Relaxed structures: SrIn2SnO6

In SrIn2SnO6, one Sn atom in 4 was replaced by Ga or Sb. All runs used one cell of 40 atoms, in which the atoms and the lattice relaxed.

SrIn2SnO6 (R3), relaxed in r2SCAN+D3(BJ):
{"group": "R3", "cell": {"a": 5.606, "c": 14.839}, "sites": [["In", "3a", 0, 0, 0.2209], ["In", "3a", 0, 0, 0.7299], ["O", "9b", 0.0058, 0.3256, 0.1287], ["O", "9b", 0.0906, 0.722, 0.2861], ["Sn", "3a", 0, 0, 0.5231], ["Sr", "3a", 0, 0, 0.998]]}

Ga substituting for Sn in SrIn2SnO6 (R3), 1 in 4, spin-polarized, relaxed in r2SCAN:
{"group": "R3", "cell": {"a": 11.186, "c": 14.879}, "sites": [["Ga", "3a", 0, 0, 0.4777], ["In", "3a", 0, 0, 0.2713], ["In", "3a", 0, 0, 0.7799], ["In", "9b", 0.0034, 0.5032, 0.2685], ["In", "9b", 0.1684, 0.3381, 0.1141], ["O", "9b", 0.0022, 0.839, 0.8709], ["O", "9b", 0.0029, 0.3301, 0.205], ["O", "9b", 0.0044, 0.83, 0.2055], ["O", "9b", 0.0444, 0.6823, 0.7136], ["O", "9b", 0.0476, 0.1844, 0.7136], ["O", "9b", 0.1369, 0.4538, 0.7142], ["O", "9b", 0.143, 0.0232, 0.382], ["O", "9b", 0.1659, 0.1586, 0.5358], ["Sn", "9b", 0.1667, 0.8324, 0.8097], ["Sr", "3a", 0, 0, 0.0022], ["Sr", "9b", 0.1668, 0.3356, 0.3348]]}

Ga substituting for Sn in SrIn2SnO6 (R3), 1 in 4, spin-polarized, relaxed in PBEsol:
{"group": "R3", "cell": {"a": 11.184, "c": 14.855}, "sites": [["Ga", "3a", 0, 0, 0.4766], ["In", "3a", 0, 0, 0.2719], ["In", "3a", 0, 0, 0.7793], ["In", "9b", 0.0034, 0.5029, 0.268], ["In", "9b", 0.1687, 0.3386, 0.1131], ["O", "9b", 0.0027, 0.8404, 0.8716], ["O", "9b", 0.0038, 0.341, 0.8724], ["O", "9b", 0.0055, 0.8301, 0.2059], ["O", "9b", 0.0438, 0.683, 0.7135], ["O", "9b", 0.0458, 0.1847, 0.7136], ["O", "9b", 0.1382, 0.4551, 0.7139], ["O", "9b", 0.1431, 0.0209, 0.3824], ["O", "9b", 0.1665, 0.158, 0.5368], ["Sn", "9b", 0.1668, 0.8324, 0.8101], ["Sr", "3a", 0, 0, 0.0014], ["Sr", "9b", 0.167, 0.3351, 0.3334]]}

Ga substituting for Sn in SrIn2SnO6 (R3), 1 in 4, spin-polarized, relaxed in r2SCAN+D3(BJ):
{"group": "R3", "cell": {"a": 11.16, "c": 14.82}, "sites": [["Ga", "3a", 0, 0, 0.4779], ["In", "3a", 0, 0, 0.2712], ["In", "3a", 0, 0, 0.78], ["In", "9b", 0.0034, 0.5032, 0.2684], ["In", "9b", 0.1684, 0.3381, 0.114], ["O", "9b", 0.0022, 0.8392, 0.8709], ["O", "9b", 0.003, 0.33, 0.2051], ["O", "9b", 0.0047, 0.8301, 0.2056], ["O", "9b", 0.0445, 0.6821, 0.7134], ["O", "9b", 0.0477, 0.1843, 0.7134], ["O", "9b", 0.1368, 0.4537, 0.7139], ["O", "9b", 0.143, 0.0231, 0.3818], ["O", "9b", 0.166, 0.1584, 0.536], ["Sn", "9b", 0.1666, 0.8323, 0.8099], ["Sr", "3a", 0, 0, 0.0025], ["Sr", "9b", 0.1669, 0.3357, 0.3351]]}

Sb substituting for Sn in SrIn2SnO6 (R3), 1 in 4, relaxed in r2SCAN:
{"group": "R3", "cell": {"a": 11.273, "c": 14.946}, "sites": [["In", "3a", 0, 0, 0.2664], ["In", "3a", 0, 0, 0.7784], ["In", "9b", 0.0021, 0.5001, 0.7796], ["In", "9b", 0.1659, 0.3343, 0.6034], ["O", "9b", 0.0012, 0.8392, 0.8701], ["O", "9b", 0.0039, 0.329, 0.2048], ["O", "9b", 0.0045, 0.8288, 0.2062], ["O", "9b", 0.0446, 0.6828, 0.7142], ["O", "9b", 0.047, 0.1851, 0.7133], ["O", "9b", 0.1403, 0.4551, 0.7143], ["O", "9b", 0.1452, 0.0244, 0.384], ["O", "9b", 0.1644, 0.1592, 0.5362], ["Sb", "3a", 0, 0, 0.4748], ["Sn", "9b", 0.0005, 0.5012, 0.4768], ["Sr", "3a", 0, 0, 0.9993], ["Sr", "9b", 0.1673, 0.8318, 0.3356]]}

Sb substituting for Sn in SrIn2SnO6 (R3), 1 in 4, relaxed in PBEsol:
{"group": "R3", "cell": {"a": 11.267, "c": 14.936}, "sites": [["In", "3a", 0, 0, 0.266], ["In", "3a", 0, 0, 0.7775], ["In", "9b", 0.0024, 0.5002, 0.7791], ["In", "9b", 0.1658, 0.3343, 0.6031], ["O", "9b", 0.0012, 0.8402, 0.8705], ["O", "9b", 0.0047, 0.3285, 0.2056], ["O", "9b", 0.0054, 0.8282, 0.2072], ["O", "9b", 0.0435, 0.6831, 0.7141], ["O", "9b", 0.0455, 0.1854, 0.7132], ["O", "9b", 0.1422, 0.4568, 0.7144], ["O", "9b", 0.1453, 0.0233, 0.3838], ["O", "9b", 0.1657, 0.1593, 0.5369], ["Sb", "3a", 0, 0, 0.4751], ["Sn", "9b", 0.0004, 0.5012, 0.477], ["Sr", "3a", 0, 0, 0.9973], ["Sr", "9b", 0.167, 0.8319, 0.3344]]}

Sb substituting for Sn in SrIn2SnO6 (R3), 1 in 4, relaxed in r2SCAN+D3(BJ):
{"group": "R3", "cell": {"a": 11.247, "c": 14.878}, "sites": [["In", "3a", 0, 0, 0.2663], ["In", "3a", 0, 0, 0.7783], ["In", "9b", 0.0021, 0.5, 0.7795], ["In", "9b", 0.166, 0.3343, 0.6032], ["O", "9b", 0.0011, 0.8393, 0.8701], ["O", "9b", 0.004, 0.329, 0.2049], ["O", "9b", 0.0047, 0.8287, 0.2063], ["O", "9b", 0.0447, 0.6828, 0.7139], ["O", "9b", 0.0471, 0.185, 0.7131], ["O", "9b", 0.1402, 0.4551, 0.7142], ["O", "9b", 0.1452, 0.0244, 0.3838], ["O", "9b", 0.1648, 0.1594, 0.5363], ["Sb", "3a", 0, 0, 0.475], ["Sn", "9b", 0.0005, 0.5012, 0.477], ["Sr", "3a", 0, 0, 0.9997], ["Sr", "9b", 0.1674, 0.8318, 0.3359]]}
